HgZn5S4Te2 (R3)

The starting structure is that of ZnS (P6_3mc), with 1/3 of the S replaced by Te and 1/6 of the Zn replaced by Hg in one ordered arrangement.

Structure relaxed by HSE06 in our DFT code. Relaxed separately: r2SCAN (our DFT code) and the machine-learned potential PET-OMAD-S.

Computing times, on virtual CPUs of a shared AMD EPYC server
Method | k-points | One run
HSE06 (our DFT code) | 3×3×3 | 66 s on 2 CPUs
r2SCAN (our DFT code) | 5×5×5 | 1.8 min on 1 CPU
GLLB-SC (GPAW) | 5×5×5 | not given
MS0 (VASP) | 5×5×5 | not given
SCAN0 (VASP) | 3×3×3 | not given
PET-OMAD-S | n/a | under 1 s on 1 CPU
One run is the wall time to compute the 12-atom cell from scratch, at fixed geometry with those k-points, plus any analysis of its bands, orbitals and charges, which differs between methods. Semilocal runs correct the energies, forces and stresses of HSE06 (our DFT code) for a coarse k-mesh, and a single run's time leaves them out.

Spin-orbit coupling is left out of the properties listed below, though the crystal holds Hg and Te. The formation energy's elemental references include the S8 molecule. The HSE06 k-mesh is coarse, which can put its gap about 0.05 eV off.

data_HgZn5S4Te2
_symmetry_space_group_name_H-M 'R3'
_symmetry_Int_Tables_number 146
_cell_length_a 7.025
_cell_length_b 7.025
_cell_length_c 19.998
_cell_angle_alpha 90
_cell_angle_beta 90
_cell_angle_gamma 120
loop_
_atom_site_label
_atom_site_fract_x
_atom_site_fract_y
_atom_site_fract_z
S1 0.6514 0.0028 0.21
S2 0 0 0.0363
Zn1 0.357 0.3333 0.3275
Zn2 0 0 0.8402
Zn3 0 0 0.5094
Te1 0 0 0.7089
Te2 0 0 0.3762
Hg1 0 0 0.1664

Property | HSE06 | r2SCAN | PET-OMAD-S
Band gap (eV) | 1.53 | 0.98 | n/a
Formation energy (eV/atom) | −0.705 | −0.696 | −0.553
Volume per atom (Å³) | 23.74 | 23.41 | 22.90
Bulk modulus (GPa) | n/a | n/a | 61
Harmonic-mean electron mass (m_e) | n/a | 0.155 | n/a

In HSE06 the gap is direct. SCAN0 typically makes a semiconductor's gap 0.7 eV too wide. The hybrid SCAN0 in the program VASP disagrees on the band gap, giving 2.32 eV. LDA in the program GPAW disagrees on the band gap, giving 0.43 eV.

At 0 K, HSE06 finds no imaginary vibration at the zone centre.